Relaxed structures: Si3Ge9N16

In Si3Ge9N16, one Ge atom in 9 (site 2 of 9) was replaced by Al, Sn or Ce. All runs used one cell of 28 atoms, in which the atoms and the lattice relaxed.

Si3Ge9N16 (P1), relaxed in PBE (VASP):
28
Lattice="0.0164 0.0155 5.9123 8.159 -0.0095 0.0226 4.0713 7.0762 0.0298" pbc="T T T"
N 8.149 4.693 0.8
Ge 9.587 3.597 1.196
Ge 6.462 4.037 1.187
Ge 8.397 6.479 1.191
N 6.846 2.249 1.447
N 6.616 7.031 1.383
N 10.914 4.892 1.475
N 9.404 2.694 2.803
N 9.286 6.712 2.815
Ge 7.804 1.776 2.943
N 5.845 4.61 2.863
Si 10.825 5.877 2.931
Ge 5.755 6.467 2.955
N 12.141 7.018 2.967
N 4.165 2.417 3.77
Ge 4.352 0.602 4.116
Ge 2.457 3.046 4.126
Si 5.513 3.462 4.151
N 10.941 4.867 4.345
N 2.571 0.094 4.395
N 6.825 2.329 4.395
N 5.221 0.306 5.724
N 5.289 4.294 5.687
N 0.114 0.07 5.847
N 1.834 2.381 5.759
Ge 3.758 5.339 5.849
Si 1.763 0.631 5.86
Ge 6.821 1.213 5.876

Al substituting for Ge (site 2 of 9) in Si3Ge9N16 (P1), 1 in 9, spin-polarized, relaxed in PBE (VASP):
28
Lattice="0.01 0.0101 5.8962 8.1857 -0.007 0.0136 4.0867 7.0908 0.0189" pbc="T T T"
N 8.178 4.706 0.809
Ge 9.613 3.611 1.168
Ge 6.499 4.044 1.166
Al 8.417 6.513 1.183
N 6.864 2.245 1.435
N 6.618 7.039 1.361
N 10.954 4.901 1.462
N 9.436 2.703 2.777
N 5.861 4.617 2.837
N 9.312 6.72 2.803
Ge 7.83 1.79 2.926
Si 10.823 5.898 2.916
Ge 5.785 6.484 2.912
N 12.175 7.032 2.953
N 4.187 2.41 3.753
Ge 4.378 0.578 4.104
Ge 2.478 3.034 4.104
Si 5.531 3.468 4.122
N 10.99 4.862 4.314
N 2.569 0.104 4.372
N 6.863 2.358 4.379
N 5.224 0.31 5.711
N 1.838 2.379 5.732
N 5.306 4.299 5.659
N 0.095 0.065 5.817
Ge 6.803 1.206 5.841
Ge 3.768 5.332 5.831
Si 1.77 0.627 5.853

Sn substituting for Ge (site 2 of 9) in Si3Ge9N16 (P1), 1 in 9, relaxed in PBE (VASP):
28
Lattice="0.017 -0.0216 5.9688 8.2273 -0.0072 0.0235 4.1074 7.1285 -0.0142" pbc="T T T"
N 8.184 4.553 0.729
Sn 8.51 6.499 1.124
Ge 9.677 3.572 1.2
Ge 6.484 4.003 1.196
N 6.561 7.087 1.362
N 6.861 2.207 1.464
N 10.946 4.965 1.455
N 9.492 2.687 2.82
Ge 7.867 1.773 2.947
N 5.885 4.63 2.873
N 9.419 6.759 2.907
Si 10.93 5.911 2.972
Ge 5.787 6.502 2.951
N 12.243 7.057 2.975
N 4.203 2.439 3.771
Ge 4.392 0.634 4.144
Ge 2.484 3.043 4.152
Si 5.563 3.481 4.177
N 2.836 4.875 4.342
N 2.61 0.067 4.441
N 6.914 2.378 4.405
N 5.333 0.377 5.68
N 5.316 4.28 5.741
N 1.888 2.345 5.795
N 0.11 0.039 5.875
Si 1.763 0.594 5.905
Ge 6.926 1.233 5.871
Ge 3.786 5.348 5.89
